Relaxed structures from a DFT study of Bi on C's site in SiC (F-43m)

They can include metastable forms, forms that only their symmetry keeps from distorting, and reference structures, such as a clean host or a free molecule. Many lattices were held, and may come from another functional.

A supercell with the defect (1 Bi, 31 C and 32 Si atoms, charge +1), relaxed in r2SCAN:
64
Lattice="0 8.7081 0 -8.7081 0 0 0 0 8.7081" pbc="T T T"
Bi -7.62 1.09 1.089
C -3.265 1.09 1.089
C -5.372 3.337 1.091
C -1.159 3.337 1.087
C -7.619 5.444 1.089
C -3.265 5.444 1.089
C -5.372 7.551 1.087
C -1.159 7.55 1.091
Si -4.337 2.182 2.182
Si -6.527 4.372 2.182
Si -2.216 4.395 2.181
Si -4.314 6.493 2.181
Si -0.004 6.515 2.182
Si -2.194 8.705 2.182
Si -0.261 2.439 2.438
Si -6.27 8.449 2.438
C -5.372 1.091 3.336
C -1.159 1.088 3.336
C -7.618 3.337 3.336
C -3.267 3.274 3.274
C -5.435 5.442 3.274
C -1.096 5.445 3.274
C -7.621 7.55 3.336
C -3.264 7.613 3.274
Si -6.527 2.182 4.372
Si -2.216 2.181 4.394
Si -4.351 4.358 4.358
Si -0.003 4.395 4.394
Si -6.528 6.493 4.394
Si -2.18 6.529 4.358
Si -4.314 8.706 4.394
Si -0.004 8.705 4.372
C -7.619 1.09 5.443
C -3.265 1.09 5.443
C -5.435 3.274 5.441
C -1.096 3.274 5.445
C -7.619 5.444 5.443
C -3.265 5.444 5.443
C -5.435 7.613 5.445
C -1.096 7.613 5.441
Si -4.315 2.181 6.492
Si -0.004 2.182 6.514
Si -6.528 4.395 6.492
Si -2.18 4.358 6.528
Si -4.351 6.529 6.528
Si -0.003 6.493 6.492
Si -6.527 8.705 6.514
Si -2.216 8.706 6.492
C -5.372 1.088 7.55
C -1.159 1.091 7.55
C -7.621 3.337 7.55
C -7.618 7.551 7.55
C -3.264 3.274 7.613
C -5.435 5.445 7.613
C -1.096 5.442 7.613
C -3.267 7.613 7.613
Si -6.271 2.439 8.448
Si -0.26 8.449 8.448
Si -2.194 2.182 8.704
Si -4.315 4.395 8.706
Si -0.004 4.372 8.704
Si -6.527 6.515 8.704
Si -2.216 6.493 8.706
Si -4.337 8.705 8.705

A supercell with the defect (1 Bi, 107 C and 108 Si atoms, charge +1), relaxed in r2SCAN:
216
Lattice="0 13.0622 0 -13.0622 0 0 0 0 13.0622" pbc="T T T"
Bi -11.973 1.09 1.088
C -7.614 1.089 1.089
C -3.273 1.089 1.089
C -9.716 3.347 1.089
C -5.443 3.27 1.089
C -1.17 3.347 1.09
C -11.974 5.449 1.089
C -7.587 5.476 1.093
C -3.299 5.476 1.085
C -9.793 7.62 1.089
C -5.443 7.62 1.089
C -1.094 7.62 1.089
C -11.974 9.791 1.089
C -7.588 9.764 1.085
C -3.299 9.764 1.093
C -9.716 11.893 1.09
C -1.17 11.893 1.089
C -5.443 11.97 1.089
Si -8.681 2.182 2.182
Si -4.361 2.182 2.182
Si -10.881 4.382 2.182
Si -6.523 4.365 2.182
Si -2.238 4.415 2.182
Si -8.699 6.54 2.182
Si -4.369 6.546 2.181
Si -0.005 6.538 2.182
Si -10.881 8.702 2.182
Si -6.517 8.694 2.181
Si -2.187 8.7 2.182
Si -8.648 10.825 2.182
Si -4.363 10.876 2.182
Si -0.006 10.858 2.183
Si -6.525 13.058 2.182
Si -2.206 13.058 2.183
Si -0.269 2.446 2.446
Si -10.617 12.794 2.446
C -9.716 1.088 3.347
C -5.443 1.089 3.271
C -1.17 1.089 3.347
C -11.975 3.347 3.347
C -7.611 3.273 3.273
C -3.28 3.276 3.277
C -5.444 5.45 3.272
C -9.791 5.452 3.273
C -1.1 5.457 3.277
C -11.974 7.62 3.271
C -7.614 7.62 3.272
C -3.273 7.62 3.272
C -9.787 9.783 3.277
C -5.443 9.79 3.272
C -1.096 9.788 3.273
C -11.975 11.893 3.347
C -7.606 11.964 3.277
C -3.275 11.967 3.273
Si -10.881 2.182 4.382
Si -6.523 2.182 4.364
Si -2.238 2.182 4.415
Si -8.704 4.36 4.36
Si -4.364 4.365 4.365
Si -0.005 4.415 4.415
Si -10.881 6.54 4.364
Si -6.53 6.533 4.361
Si -2.188 6.541 4.365
Si -8.698 8.699 4.365
Si -4.356 8.707 4.361
Si -0.005 8.7 4.364
Si -10.881 10.825 4.415
Si -6.522 10.875 4.365
Si -2.183 10.881 4.36
Si -8.648 13.058 4.415
Si -4.363 13.058 4.364
Si -0.006 13.058 4.383
C -11.974 1.089 5.45
C -5.444 3.272 5.45
C -7.618 5.446 5.446
C -3.271 5.448 5.448
C -9.791 7.62 5.45
C -5.443 7.62 5.446
C -1.095 7.62 5.45
C -7.615 9.792 5.448
C -3.269 9.794 5.446
C -5.443 11.968 5.45
C -7.588 1.093 5.476
C -3.299 1.085 5.476
C -9.791 3.273 5.452
C -1.1 3.276 5.457
C -11.97 5.476 5.476
C -11.979 9.764 5.476
C -9.787 11.963 5.457
C -1.096 11.967 5.452
Si -8.699 2.182 6.54
Si -4.369 2.181 6.546
Si -0.005 2.182 6.538
Si -10.881 4.365 6.54
Si -6.53 4.361 6.533
Si -2.188 4.365 6.541
Si -8.702 6.533 6.533
Si -4.358 6.535 6.535
Si -0.004 6.546 6.546
Si -10.882 8.694 6.546
Si -6.528 8.706 6.535
Si -2.184 8.707 6.533
Si -8.698 10.875 6.541
Si -4.356 10.879 6.533
Si -0.005 10.876 6.54
Si -10.881 13.058 6.538
Si -6.517 13.059 6.546
Si -2.187 13.058 6.54
C -9.793 1.089 7.62
C -5.443 1.089 7.62
C -1.094 1.089 7.62
C -11.974 3.27 7.62
C -7.614 3.272 7.62
C -3.273 3.272 7.621
C -9.791 5.45 7.62
C -5.443 5.446 7.62
C -1.095 5.449 7.621
C -11.975 7.62 7.62
C -7.617 7.62 7.62
C -3.27 7.62 7.62
C -9.791 9.79 7.621
C -5.443 9.794 7.62
C -1.095 9.79 7.62
C -11.974 11.97 7.62
C -7.614 11.968 7.621
C -3.273 11.968 7.62
Si -10.881 2.182 8.702
Si -6.517 2.181 8.694
Si -2.187 2.182 8.7
Si -8.698 4.366 8.699
Si -4.356 4.361 8.707
Si -0.005 4.365 8.7
Si -10.882 6.546 8.694
Si -6.528 6.535 8.705
Si -2.184 6.533 8.707
Si -8.702 8.707 8.707
Si -4.358 8.706 8.705
Si -0.004 8.694 8.694
Si -10.881 10.876 8.7
Si -6.53 10.88 8.707
Si -2.188 10.875 8.699
Si -8.699 13.059 8.7
Si -4.369 13.059 8.694
Si -0.005 13.058 8.702
C -11.974 1.089 9.791
C -7.587 1.085 9.764
C -3.299 1.093 9.765
C -9.787 3.277 9.783
C -5.443 3.272 9.791
C -1.096 3.273 9.788
C -7.615 5.448 9.792
C -3.269 5.446 9.795
C -11.979 5.476 9.764
C -9.791 7.62 9.791
C -5.443 7.62 9.794
C -1.095 7.62 9.791
C -11.97 9.764 9.765
C -7.618 9.794 9.795
C -3.271 9.792 9.792
C -9.791 11.967 9.788
C -5.444 11.968 9.791
C -1.1 11.964 9.783
Si -8.648 2.183 10.825
Si -10.881 4.416 10.825
Si -0.005 10.825 10.825
Si -2.238 13.058 10.825
Si -4.363 2.182 10.876
Si -0.006 2.182 10.858
Si -6.522 4.366 10.875
Si -2.183 4.36 10.881
Si -8.698 6.541 10.875
Si -4.356 6.533 10.879
Si -0.005 6.54 10.876
Si -10.881 8.7 10.876
Si -6.53 8.707 10.879
Si -2.188 8.699 10.875
Si -8.704 10.881 10.881
Si -4.364 10.875 10.875
Si -10.881 13.058 10.858
Si -6.523 13.059 10.876
C -9.716 1.089 11.893
C -1.17 1.088 11.893
C -11.974 3.347 11.893
C -11.975 11.893 11.893
C -5.443 1.089 11.97
C -7.606 3.277 11.964
C -3.275 3.273 11.968
C -5.443 5.45 11.968
C -9.787 5.457 11.964
C -1.096 5.452 11.968
C -11.974 7.62 11.97
C -7.614 7.62 11.968
C -3.273 7.62 11.968
C -9.791 9.788 11.968
C -5.444 9.79 11.968
C -1.1 9.783 11.964
C -7.611 11.967 11.968
C -3.28 11.963 11.964
Si -10.615 2.448 12.792
Si -0.269 12.794 12.794
Si -6.525 2.182 13.058
Si -2.205 2.182 13.058
Si -8.648 4.416 13.058
Si -4.363 4.365 13.058
Si -0.005 4.382 13.058
Si -10.881 6.538 13.058
Si -6.517 6.546 13.059
Si -2.187 6.54 13.058
Si -8.699 8.7 13.058
Si -4.369 8.694 13.059
Si -0.005 8.702 13.058
Si -2.238 10.825 13.058
Si -10.881 10.858 13.058
Si -6.523 10.876 13.058
Si -8.681 13.058 13.058
Si -4.361 13.058 13.058

A supercell with the defect (1 Bi, 31 C and 32 Si atoms, charge +1), relaxed in HSE06 with r2SCAN's correction to the forces for the k-mesh:
64
Lattice="0 8.6873 0 -8.6873 0 0 0 0 8.6873" pbc="T T T"
Bi -7.604 1.086 1.089
C -3.261 1.087 1.089
C -5.363 3.328 1.091
C -1.158 3.328 1.086
C -7.604 5.43 1.089
C -3.261 5.43 1.089
C -5.363 7.532 1.086
C -1.159 7.532 1.09
Si -4.328 2.178 2.176
Si -6.513 4.363 2.176
Si -2.212 4.386 2.176
Si -4.305 6.479 2.176
Si -0.005 6.502 2.176
Si -2.189 8.686 2.176
Si -0.261 2.434 2.432
Si -6.256 8.43 2.433
C -5.363 1.089 3.33
C -1.158 1.085 3.33
C -7.602 3.328 3.33
C -3.262 3.265 3.267
C -5.425 5.429 3.267
C -1.096 5.432 3.267
C -7.606 7.532 3.33
C -3.259 7.595 3.267
Si -4.342 4.349 4.348
Si -2.176 6.515 4.348
Si -6.513 2.178 4.361
Si -2.212 2.178 4.384
Si -0.004 4.386 4.384
Si -6.513 6.478 4.384
Si -4.305 8.686 4.384
Si -0.005 8.686 4.361
C -7.604 1.087 5.432
C -3.261 1.087 5.432
C -5.426 3.265 5.431
C -1.096 3.265 5.433
C -7.604 5.43 5.432
C -3.261 5.43 5.432
C -5.425 7.595 5.433
C -1.096 7.595 5.431
Si -4.305 2.178 6.477
Si -0.005 2.178 6.5
Si -2.176 4.349 6.513
Si -6.513 4.386 6.477
Si -4.342 6.515 6.513
Si -0.004 6.479 6.477
Si -6.513 8.686 6.5
Si -2.212 8.686 6.477
C -5.363 1.084 7.534
C -1.159 1.089 7.534
C -7.607 3.328 7.535
C -7.602 7.532 7.534
C -3.26 3.265 7.597
C -5.426 5.431 7.597
C -1.096 5.429 7.597
C -3.262 7.595 7.597
Si -6.257 2.434 8.428
Si -0.261 8.43 8.428
Si -2.189 2.178 8.684
Si -4.305 4.386 8.685
Si -0.005 4.363 8.685
Si -6.513 6.502 8.684
Si -2.212 6.478 8.685
Si -4.328 8.686 8.685

A supercell with the defect (1 Bi, 31 C and 32 Si atoms, charge +1), relaxed in PBEsol with r2SCAN's correction to the forces for the k-mesh:
64
Lattice="0 8.7165 0 -8.7165 0 0 0 0 8.7165" pbc="T T T"
Bi -7.629 1.091 1.091
C -3.272 1.09 1.092
C -5.38 3.34 1.097
C -1.163 3.34 1.087
C -7.63 5.449 1.092
C -3.272 5.448 1.092
C -5.38 7.557 1.087
C -1.163 7.557 1.098
Si -4.343 2.185 2.184
Si -6.535 4.377 2.184
Si -2.22 4.4 2.183
Si -4.32 6.5 2.183
Si -0.005 6.524 2.184
Si -2.196 8.715 2.184
Si -0.269 2.449 2.448
Si -6.271 8.451 2.448
C -5.38 1.095 3.342
C -1.163 1.085 3.342
C -7.625 3.34 3.342
C -3.273 3.276 3.278
C -5.444 5.447 3.278
C -1.099 5.449 3.278
C -7.636 7.557 3.342
C -3.271 7.621 3.278
Si -4.32 -0.001 4.399
Si -6.535 2.185 4.375
Si -2.22 2.185 4.399
Si -4.356 4.364 4.362
Si -0.004 4.4 4.399
Si -6.535 6.5 4.399
Si -2.183 6.537 4.362
Si -0.005 8.715 4.375
C -5.444 3.276 5.45
C -1.099 7.621 5.45
C -7.63 1.09 5.45
C -3.272 1.091 5.451
C -1.099 3.276 5.451
C -7.629 5.448 5.451
C -3.272 5.448 5.45
C -5.444 7.621 5.451
Si -2.22 -0.001 6.498
Si -4.32 2.185 6.499
Si -0.005 2.185 6.522
Si -6.535 4.4 6.499
Si -2.184 4.364 6.535
Si -4.356 6.536 6.535
Si -0.004 6.5 6.498
Si -6.535 8.715 6.522
C -5.38 1.085 7.559
C -1.163 1.095 7.559
C -7.635 3.34 7.559
C -3.271 3.276 7.623
C -5.444 5.449 7.623
C -1.099 5.447 7.623
C -7.625 7.557 7.559
C -3.273 7.621 7.623
Si -6.269 2.451 8.448
Si -0.269 8.451 8.45
Si -2.196 2.185 8.714
Si -4.32 4.4 8.714
Si -0.005 4.377 8.714
Si -6.535 6.524 8.714
Si -2.22 6.5 8.714
Si -4.343 8.715 8.714
